Relaxed structures: MgPd6Ga8

The outermost plane of Ga on both faces of a (10-11) film of MgPd6Ga8 was replaced by Al, In or Sn. The film has 30 atoms in its cell. They relaxed, at the in-plane lattice that an earlier step gave it.

A (10-11) film of MgPd6Ga8, about 12 Å thick (on the ordered crystal's own axes), relaxed in PBEsol:
30
Lattice="6.6733 0.0004 0 -2.5836 6.1529 0 0 0 24.1188" pbc="T T F"
Ga -1.256 4.23 6.792
Pd 0.941 5.341 6.956
Ga 5.6 0.608 7.227
Pd 0.608 2.437 7.42
Ga 2.794 3.827 7.555
Ga 2.485 1.051 8.311
Pd 4.714 2.746 8.764
Mg 0.287 4.265 9.235
Pd 4.609 0.021 9.53
Ga 0.088 1.447 9.834
Ga 3.974 4.785 10.207
Pd 2.001 0.142 10.802
Ga 3.885 1.869 11.039
Pd -0.79 3.439 11.436
Ga 1.444 4.989 11.794
Ga 1.14 2.165 12.325
Pd 3.374 3.715 12.683
Ga -1.301 5.285 13.08
Pd 3.167 0.859 13.317
Ga 5.284 2.37 13.912
Ga 2.496 5.707 14.285
Pd 0.559 0.98 14.589
Mg 2.298 2.889 14.883
Pd 4.544 4.408 15.355
Ga 0.1 6.103 15.808
Ga -0.209 3.327 16.564
Pd 1.977 4.717 16.699
Ga 6.241 0.393 16.892
Pd 1.644 1.813 17.162
Ga 3.84 2.924 17.327

A (10-11) film of MgPd6Ga8, about 12 Å thick (on the ordered crystal's own axes), with Al for the outermost Ga, relaxed in PBEsol:
30
Lattice="6.6733 0.0004 0 -2.5836 6.1529 0 0 0 23.5363" pbc="T T F"
Al -1.249 4.244 6.577
Pd 0.935 5.324 6.68
Ga 5.659 0.547 6.952
Pd 0.592 2.44 7.116
Ga 2.791 3.781 7.213
Ga 2.461 1.019 8.019
Pd 4.728 2.754 8.453
Mg 0.351 4.231 8.974
Pd 4.615 0.036 9.234
Ga 0.089 1.433 9.549
Ga 3.982 4.783 9.896
Pd 2.012 0.129 10.507
Ga 3.881 1.875 10.747
Pd -0.793 3.432 11.144
Ga 1.454 5.006 11.512
Ga 1.13 2.148 12.024
Pd 3.377 3.722 12.392
Ga -1.296 5.279 12.79
Pd 3.156 0.872 13.029
Ga 5.276 2.371 13.64
Ga 2.495 5.721 13.987
Pd 0.553 0.965 14.302
Mg 2.234 2.923 14.562
Pd 4.53 4.401 15.083
Ga 0.124 6.135 15.518
Ga -0.207 3.373 16.324
Pd 1.992 4.714 16.421
Ga 6.183 0.454 16.584
Pd 1.649 1.83 16.856
Al 3.833 2.91 16.959

A (10-11) film of MgPd6Ga8, about 12 Å thick (on the ordered crystal's own axes), with In for the outermost Ga, relaxed in PBEsol:
30
Lattice="6.6733 0.0004 0 -2.5836 6.1529 0 0 0 23.5363" pbc="T T F"
In -1.476 4.489 6.284
Pd 0.958 5.429 6.643
Ga 5.592 0.686 6.907
Pd 0.604 2.483 7.151
Ga 2.703 3.917 7.506
Ga 2.496 1.116 8.031
Pd 4.689 2.732 8.464
Mg 0.148 4.347 8.887
Pd 2.031 6.151 9.222
Ga 0.088 1.485 9.545
Ga 3.979 4.802 9.963
Pd 1.993 0.17 10.519
Ga 3.906 1.858 10.744
Pd -0.786 3.451 11.142
Ga 1.435 4.963 11.472
Ga 1.15 2.191 12.064
Pd 3.37 3.703 12.394
Ga -1.321 5.296 12.793
Pd 3.175 0.831 13.018
Ga 5.278 2.353 13.573
Ga 2.497 5.669 13.992
Pd 0.554 1.003 14.314
Mg 2.436 2.807 14.649
Pd 4.569 4.422 15.073
Ga 0.089 6.038 15.506
Ga -0.119 3.237 16.03
Pd 1.981 4.671 16.385
Ga 6.249 0.316 16.63
Pd 1.626 1.725 16.893
In 4.06 2.665 17.253

A (10-11) film of MgPd6Ga8, about 12 Å thick (on the ordered crystal's own axes), with Sn for the outermost Ga, relaxed in PBEsol:
30
Lattice="6.6733 0.0004 0 -2.5836 6.1529 0 0 0 23.5363" pbc="T T F"
Sn -1.358 4.199 6.114
Pd 0.966 5.378 6.636
Ga 5.516 0.751 6.909
Pd 0.613 2.473 7.132
Ga 2.769 3.871 7.357
Ga 2.478 1.076 8.009
Pd 4.7 2.759 8.487
Mg 0.138 4.358 8.865
Pd 4.6 0.02 9.224
Ga 0.094 1.484 9.542
Ga 3.97 4.818 9.952
Pd 1.985 0.165 10.535
Ga 3.864 1.88 10.728
Pd -0.789 3.441 11.131
Ga 1.434 4.958 11.461
Ga 1.151 2.196 12.075
Pd 3.374 3.713 12.405
Ga -1.28 5.273 12.808
Pd 3.183 0.836 13.001
Ga 5.288 2.336 13.584
Ga 2.491 5.669 13.994
Pd 0.568 0.981 14.312
Mg 2.446 2.796 14.671
Pd 4.557 4.395 15.05
Ga 0.107 6.077 15.527
Ga -0.184 3.283 16.179
Pd 1.971 4.681 16.404
Ga 6.326 0.251 16.628
Pd 1.618 1.776 16.9
Sn 3.942 2.955 17.422
